Crystal record: CdBe4S4Se (R3m)

This crystal was derived from CdZn4S4Se (R3m; itself made from ZnS by substitution) by replacing Zn by Be.

Our DFT code relaxed the cell in r2SCAN, with our DFT code's soft PAW datasets, plane waves to 500 eV, Gaussian smearing of 0.1 eV. That geometry also served for the hybrid HSE06 (VASP). A copy was also relaxed with PBEsol (our DFT code) and the machine-learned potential PET-MAD-S 1.6.

Computing times, on virtual CPUs of a shared AMD EPYC server
Method | k-points | One run
r2SCAN (our DFT code) | 8×8×8 | 2 min on 1 CPU
PBEsol (our DFT code) | 8×8×8 | 51 s on 1 CPU
r2SCAN+rVV10 (VASP) | 8×8×8 | not given
HSE06 (VASP) | 5×5×5 | not given
PET-MAD-S 1.6 | n/a | under 1 s on 1 CPU
One run is the wall time to compute the 10-atom cell from scratch, at fixed geometry with those k-points, plus any analysis of its bands, orbitals and charges, which differs between methods.

The formation energy's elemental references include the S8 molecule.

The crystal is trigonal, R3m (No. 160, hexagonal axes), with a = 3.576 Å, c = 45.551 Å. Its sites are S 3a (0, 0, 0.0902), 3a (0, 0, 0.4845), 3a (0, 0, 0.2125), 3a (0, 0, 0.9398); Be 3a (0, 0, 0.7424), 3a (0, 0, 0.1362), 3a (0, 0, 0.5307), 3a (0, 0, 0.2585); Se 3a (0, 0, 0.6939); Cd 3a (0, 0, 0.9946). Cd has 1 S at 2.49 and 3 Se at 2.55 Å.

At 0 K, r2SCAN finds no imaginary vibration at the zone centre.

Property | Method and value
Band gap (eV) | r2SCAN gives 1.30, HSE06 gives 1.80, PBEsol gives 0.83
Formation energy (eV/atom) | r2SCAN gives −0.991, PBEsol gives −0.860, PET-MAD-S 1.6 gives −1.005
Volume per atom (Å³) | r2SCAN gives 16.82, PBEsol gives 16.44, PET-MAD-S 1.6 gives 16.76
Bulk modulus (GPa) | PET-MAD-S 1.6 gives 79
Harmonic-mean electron mass (m_e) | r2SCAN gives 0.589
Harmonic-mean hole mass (m_e) | r2SCAN gives 0.52, PBEsol gives 0.47

In r2SCAN the valence edge is mainly Se p.